Relaxed structures: ZnAl3

Films of ZnAl3 with (110) faces were cut to different thicknesses. Each has the bulk's composition, and bare surfaces. Indices refer to the conventional cell of the ordered crystal (P4/mmm). On the cubic axes of the simpler crystal in which Al and Zn aren't told apart, (110) is of the type {100}. The in-plane lattice was held at the bulk's, and all atoms relaxed.

ZnAl3 (P4/mmm), relaxed in r2SCAN:
{"group": "P4/mmm", "cell": {"a": 2.819, "c": 7.848}, "sites": [["Al", "1b", 0, 0, 0.5], ["Al", "2h", 0.5, 0.5, 0.2464], ["Zn", "1a", 0, 0, 0]]}

ZnAl3 (P4/mmm), relaxed in PBEsol:
{"group": "P4/mmm", "cell": {"a": 2.831, "c": 7.837}, "sites": [["Al", "1b", 0, 0, 0.5], ["Al", "2h", 0.5, 0.5, 0.245], ["Zn", "1a", 0, 0, 0]]}

ZnAl3 (P4/mmm), relaxed in r2SCAN+D3(BJ)-ATM:
{"group": "P4/mmm", "cell": {"a": 2.808, "c": 7.798}, "sites": [["Al", "1b", 0, 0, 0.5], ["Al", "2h", 0.5, 0.5, 0.2463], ["Zn", "1a", 0, 0, 0]]}

The (110) surface of ZnAl3 (P4/mmm), 4.0 Å film, relaxed in r2SCAN:
8
Lattice="7.8433 0 0 0 3.9878 0 0 0 14.9935" pbc="T T F"
Al 3.922 1.994 6.446
Al 1.957 0 6.495
Al 5.887 0 6.495
Zn 0 1.994 6.594
Zn 0 0 8.4
Al 3.922 0 8.548
Al 1.957 1.994 8.498
Al 5.887 1.994 8.498

The (110) surface of ZnAl3 (P4/mmm), 4.0 Å film, relaxed in PBEsol:
8
Lattice="7.8508 0 0 0 3.9996 0 0 0 14.9935" pbc="T T F"
Al 3.925 2 6.44
Al 1.938 0 6.475
Al 5.913 0 6.475
Zn 0 2 6.565
Zn 0 0 8.428
Al 1.938 2 8.518
Al 5.913 2 8.518
Al 3.925 0 8.553

The (110) surface of ZnAl3 (P4/mmm), 4.0 Å film, relaxed in r2SCAN+D3(BJ)-ATM:
8
Lattice="7.8032 0 0 0 3.9695 0 0 0 14.9935" pbc="T T F"
Al 1.937 0 6.492
Al 5.867 0 6.492
Al 3.902 1.985 6.451
Zn 0 1.985 6.578
Zn 0 0 8.415
Al 3.902 0 8.542
Al 1.937 1.985 8.501
Al 5.867 1.985 8.501

The (110) surface of ZnAl3 (P4/mmm), 6.0 Å film, relaxed in r2SCAN:
12
Lattice="7.8433 0 0 0 3.9878 0 0 0 16.9869" pbc="T T F"
Al 1.876 0 6.388
Al 5.967 0 6.388
Al 3.922 1.994 6.382
Zn 0 1.994 6.494
Zn 0 0 8.493
Al 3.922 0 8.493
Al 1.932 1.994 8.493
Al 5.912 1.994 8.493
Zn 0 1.994 10.493
Al 1.876 0 10.599
Al 5.967 0 10.599
Al 3.922 1.994 10.605

The (110) surface of ZnAl3 (P4/mmm), 6.0 Å film, relaxed in PBEsol:
12
Lattice="7.8508 0 0 0 3.9996 0 0 0 16.9869" pbc="T T F"
Al 1.869 0 6.379
Al 5.982 0 6.379
Al 3.925 2 6.378
Zn 0 2 6.495
Zn 0 0 8.493
Al 3.925 0 8.493
Al 1.926 2 8.493
Al 5.925 2 8.493
Zn 0 2 10.492
Al 1.869 0 10.608
Al 5.982 0 10.608
Al 3.925 2 10.609

The (110) surface of ZnAl3 (P4/mmm), 6.0 Å film, relaxed in r2SCAN+D3(BJ)-ATM:
12
Lattice="7.8032 0 0 0 3.9695 0 0 0 16.9869" pbc="T T F"
Al 1.866 0 6.389
Al 5.937 0 6.389
Al 3.902 1.985 6.383
Zn 0 1.985 6.498
Zn 0 0 8.493
Al 3.902 0 8.493
Al 1.921 1.985 8.493
Al 5.882 1.985 8.493
Zn 0 1.985 10.489
Al 1.866 0 10.598
Al 5.937 0 10.598
Al 3.902 1.985 10.604

The (110) surface of ZnAl3 (P4/mmm), 8.0 Å film, relaxed in r2SCAN:
16
Lattice="7.8433 0 0 0 3.9878 0 0 0 18.9804" pbc="T T F"
Al 3.922 1.994 6.448
Al 1.884 0 6.486
Al 5.959 0 6.486
Zn 0 1.994 6.554
Zn 0 0 8.543
Al 3.922 0 8.467
Al 1.954 1.994 8.484
Al 5.889 1.994 8.484
Zn 0 1.994 10.438
Al 1.954 0 10.497
Al 5.889 0 10.497
Al 3.922 1.994 10.513
Zn 0 0 12.427
Al 3.922 0 12.532
Al 1.884 1.994 12.495
Al 5.959 1.994 12.495

The (110) surface of ZnAl3 (P4/mmm), 8.0 Å film, relaxed in PBEsol:
16
Lattice="7.8508 0 0 0 3.9996 0 0 0 18.9804" pbc="T T F"
Al 3.925 2 6.431
Al 1.875 0 6.462
Al 5.976 0 6.462
Zn 0 2 6.534
Zn 0 0 8.538
Al 3.925 0 8.463
Al 1.944 2 8.478
Al 5.907 2 8.478
Zn 0 2 10.442
Al 1.944 0 10.503
Al 5.907 0 10.503
Al 3.925 2 10.518
Zn 0 0 12.446
Al 3.925 0 12.55
Al 1.875 2 12.518
Al 5.976 2 12.518

The (110) surface of ZnAl3 (P4/mmm), 8.0 Å film, relaxed in r2SCAN+D3(BJ)-ATM:
16
Lattice="7.8032 0 0 0 3.9695 0 0 0 18.9804" pbc="T T F"
Al 3.902 1.985 6.449
Al 1.871 0 6.486
Al 5.932 0 6.486
Zn 0 1.985 6.557
Zn 0 0 8.545
Al 3.902 0 8.467
Al 1.944 1.985 8.484
Al 5.86 1.985 8.484
Zn 0 1.985 10.435
Al 1.944 0 10.496
Al 5.86 0 10.496
Al 3.902 1.985 10.513
Zn 0 0 12.423
Al 3.902 0 12.532
Al 1.871 1.985 12.494
Al 5.932 1.985 12.494

The (110) surface of ZnAl3 (P4/mmm), 10.0 Å film, relaxed in r2SCAN:
20
Lattice="7.8433 0 0 0 3.9878 0 0 0 20.9738" pbc="T T F"
Al 3.922 1.994 6.42
Al 1.827 0 6.466
Al 6.016 0 6.466
Zn 0 1.994 6.516
Al 3.922 0 8.45
Al 1.927 1.994 8.486
Al 5.916 1.994 8.486
Zn 0 0 8.571
Al 1.95 0 10.487
Al 5.893 0 10.487
Zn 0 1.994 10.487
Al 3.922 1.994 10.487
Zn 0 0 12.403
Al 3.922 0 12.524
Al 1.927 1.994 12.487
Al 5.916 1.994 12.487
Al 1.827 0 14.507
Al 6.016 0 14.507
Zn 0 1.994 14.458
Al 3.922 1.994 14.554

The (110) surface of ZnAl3 (P4/mmm), 10.0 Å film, relaxed in PBEsol:
20
Lattice="7.8508 0 0 0 3.9996 0 0 0 20.9738" pbc="T T F"
Al 1.817 0 6.439
Al 6.034 0 6.439
Al 3.925 2 6.401
Zn 0 2 6.491
Al 3.925 0 8.443
Al 1.914 2 8.48
Al 5.937 2 8.48
Zn 0 0 8.566
Al 1.94 0 10.487
Al 5.911 0 10.487
Zn 0 2 10.487
Al 3.925 2 10.487
Zn 0 0 12.408
Al 3.925 0 12.531
Al 1.914 2 12.493
Al 5.937 2 12.493
Al 1.817 0 14.535
Al 6.034 0 14.535
Zn 0 2 14.483
Al 3.925 2 14.573

The (110) surface of ZnAl3 (P4/mmm), 10.0 Å film, relaxed in r2SCAN+D3(BJ)-ATM:
20
Lattice="7.8032 0 0 0 3.9695 0 0 0 20.9738" pbc="T T F"
Al 3.902 1.985 6.431
Al 1.819 0 6.473
Al 5.984 0 6.473
Zn 0 1.985 6.527
Al 3.902 0 8.456
Al 1.916 1.985 8.492
Al 5.887 1.985 8.492
Zn 0 0 8.575
Al 1.938 0 10.487
Al 5.865 0 10.487
Zn 0 1.985 10.487
Al 3.902 1.985 10.487
Zn 0 0 12.399
Al 3.902 0 12.518
Al 1.916 1.985 12.482
Al 5.887 1.985 12.482
Zn 0 1.985 14.447
Al 1.819 0 14.5
Al 5.984 0 14.5
Al 3.902 1.985 14.543
